Computed properties of PdNiInSb (P4mm)

PdNiInSb was derived from PdNiInBi (Pmm2; itself made from NiSi by substitution) by replacing Bi by Sb.

r2SCAN: meta-GGA DFT (VASP), gave the structure
HSE06: hybrid DFT (VASP), at the r2SCAN geometry
PBEsol: plane-wave DFT (VASP), relaxed for itself

Computing times, on virtual CPUs of a shared Intel Xeon server
Method | k-points | One run
r2SCAN (VASP) | 10×10×7 | not given
r2SCAN (GPAW) | 10×10×7 | 6.8 min on 6 CPUs
PBEsol (VASP) | 10×10×7 | not given
LAK (VASP) | 10×10×7 | not given
rMS-RPBEl (VASP) | 10×10×7 | not given
HSE06 (VASP) | 8×8×6 | not given
M06-SX (VASP) | 8×8×6 | not given
RPA@r2SCAN (VASP) | n/a | not given
One run is the wall time to compute the 4-atom cell from scratch, at fixed geometry with those k-points, plus any analysis of its bands, orbitals and charges, which differs between methods. HSE06 (VASP) takes its exact exchange from every second k-point along each axis. M06-SX (VASP) takes its exact exchange from every second k-point along each axis. The RPA's time for a cell covers about twenty starts of its program, on the primitive cell and several k-meshes, which count as one run.

A machine-learned potential finds that this structure, once disturbed, distorts and gains at least 66 meV per atom. The properties listed below are for a state with no moment on Ni. The Fermi velocity is from interpolated bands, which at times puts it 10 to 20% too low. HSE06 tends to make a metal's bands too wide and its moments too large, so a GGA is often nearer to measurement. The density of states is a broadened average over interpolated bands, and can be 20% or more from the value at the Fermi level itself.

data_PdNiInSb
_symmetry_space_group_name_H-M 'P4mm'
_symmetry_Int_Tables_number 99
_cell_length_a 3.679
_cell_length_b 3.679
_cell_length_c 5.342
_cell_angle_alpha 90
_cell_angle_beta 90
_cell_angle_gamma 90
loop_
_atom_site_label
_atom_site_fract_x
_atom_site_fract_y
_atom_site_fract_z
Ni1 0 0 0.6628
Pd1 0.5 0.5 0.3386
In1 0.5 0.5 0.8236
Sb1 0 0 0.175

At 0 K, the machine-learned potential SevenNet-0 finds it unstable against strain. The RPA's numerical error is about 5 meV per atom in a crystal with a clear gap and 15 in one without, or at times three times that, so it doesn't resolve smaller differences. Its formation energies count from magnetic elements whose own energies can be 0.1 to 0.2 eV per atom off. In RPA@r2SCAN (VASP), at the r2SCAN geometry, this crystal's formation energy from the elements is −0.191 eV/atom.

Method | Formation energy (eV/atom) | Volume per atom (Å³) | Density of states at E_F (states/eV per atom) | Mean Fermi velocity (10⁵ m/s)
r2SCAN | −0.164 | 18.08 | 0.38 | 5.8
HSE06 | n/a | n/a | 0.29 | 7.7
PBEsol | −0.192 | 17.59 | 0.39 | 5.8

It has no band gap in r2SCAN, and the states at the Fermi level are mainly Ni d and Pd d. It has none in HSE06 or M06-SX either.